Orthorhombic TaNbMo2 from first principles

TaNbMo2 was modelled from TiNbMo2 (Imm2; itself made from TiMo3 by substitution) by replacing Ti by Ta.

PBEsol: plane-wave DFT (VASP), gave the structure
PET-OMat-S: machine-learned potential, relaxed for itself

Computing times, on virtual CPUs of a shared server
Method | k-points | One run
PBEsol (VASP) | 13×13×13 | 3.3 min on 2 CPUs
PET-OMat-S | n/a | under 1 s on 1 CPU
One run is the wall time to compute the 4-atom cell from scratch, at fixed geometry with those k-points, plus any analysis of its bands, orbitals and charges, which differs between methods.

The plasma energy is the unscreened one, from the bands' slopes on the Fermi surface, which was sampled on a fine grid of its own, and not on the k-mesh. It is not the plasmon's energy, which is shifted by transitions between bands. Among metals that have been measured, Drude fits to optical data mostly come within 10% of such values for simple and noble metals. They are up to about 40% lower for transition metals and their compounds, and lower still for strongly correlated ones. The mean over directions is a root mean square. Spin-orbit coupling can matter with Ta: in tests on metals with 5d elements, it lowered the plasma energy by 5% typically and 17% at most. The product ρλ of resistivity and mean free path follows from the Fermi surface alone, which was sampled on a fine grid of its own, and not on the k-mesh. It assumes one mean free path λ for all electrons, and gives neither ρ nor λ by itself. The smaller it is, the less resistivity a thin film's or wire's surfaces add. As a guide to real films it is rough: among metals that have been measured, fits to resistivity against thickness match it for some, and are larger for most, at times tenfold. The mean over directions is a harmonic one. Spin-orbit coupling can matter with Ta: in tests on W and Pt, it raised ρλ by 10 to 25%.

The crystal is orthorhombic (Imm2). Its primitive cell in extended XYZ format, in Å:
4
Lattice="-3.1942 0 0 0 4.4877 0 1.5971 -2.2438 -4.562" pbc="T T T"
Ta -1.597 0 -4.523
Nb -1.597 2.244 -2.33
Mo 0 0 -2.234
Mo -1.597 0 -0.038

Property | Method and value
Formation energy (eV/atom) | PBEsol gives −0.148, PET-OMat-S gives −0.129
Volume per atom (Å³) | PBEsol gives 16.35, PET-OMat-S gives 16.92
Drude plasma energy (mean over directions), in eV | PBEsol gives 7.05
Resistivity times mean free path, ρλ (mean over directions), in 10⁻¹⁶ Ω m² | PBEsol gives 7.91

It has no band gap in PBEsol, and the states at the Fermi level are mainly Mo d, Nb d and Ta d.

At 0 K, PET-OMat-S finds no imaginary vibration in a supercell of 64 atoms.